Computed properties of Fe7Ni (Pmmm)

The starting structure is that of Fe (Im-3m), with 1/8 of the Fe replaced by Ni in one ordered arrangement.

The geometry is from PBEsol (VASP, 450 eV cutoff) under symmetry constraints. Values from the machine-learned potential PET-OMat-S follow a separate relaxation.

Computing times, on virtual CPUs of a shared Intel Xeon server
Method | k-points | One run
PBEsol (VASP) | 12×9×5 | 2.8 min on 4 CPUs
PET-OMat-S | n/a | under 1 s on 1 CPU
One run is the wall time to compute the 8-atom cell from scratch, at fixed geometry with those k-points, plus any analysis of its bands, orbitals and charges, which differs between methods.

The density of states is a broadened average over interpolated bands, and can be 20% or more from the value at the Fermi level itself. The spins were started parallel, and another order may lie lower.

The crystal is orthorhombic (Pmmm). Its primitive cell in extended XYZ format, in Å:
8
Lattice="0 0 2.8046 -3.9533 0 0 0 -7.9205 0" pbc="T T T"
Fe 0 0 0
Fe -1.977 0 1.402
Fe 0 -1.994 1.402
Fe -1.977 -1.967 0
Fe 0 -3.96 0
Fe 0 -5.927 1.402
Fe -1.977 -5.954 0
Ni -1.977 -3.96 1.402

Property | PBEsol | PET-OMat-S
Formation energy (eV/atom) | 0.032 | 0.014
Spin moment per atom (μB) | 2.14 | n/a
Volume per atom (Å³) | 10.98 | 11.51
Bulk modulus (GPa) | n/a | 141
Density of states at E_F (states/eV per atom) | 1.19 | n/a

It has no band gap in PBEsol, and the states at the Fermi level are mainly Fe d. The force field EAM disagrees on the bulk modulus, giving 192 GPa.

At 0 K, PET-OMat-S finds it unstable, with imaginary vibration in a supercell of 64 atoms (down to 57i cm⁻¹). In PBEsol it is unstable against its elements.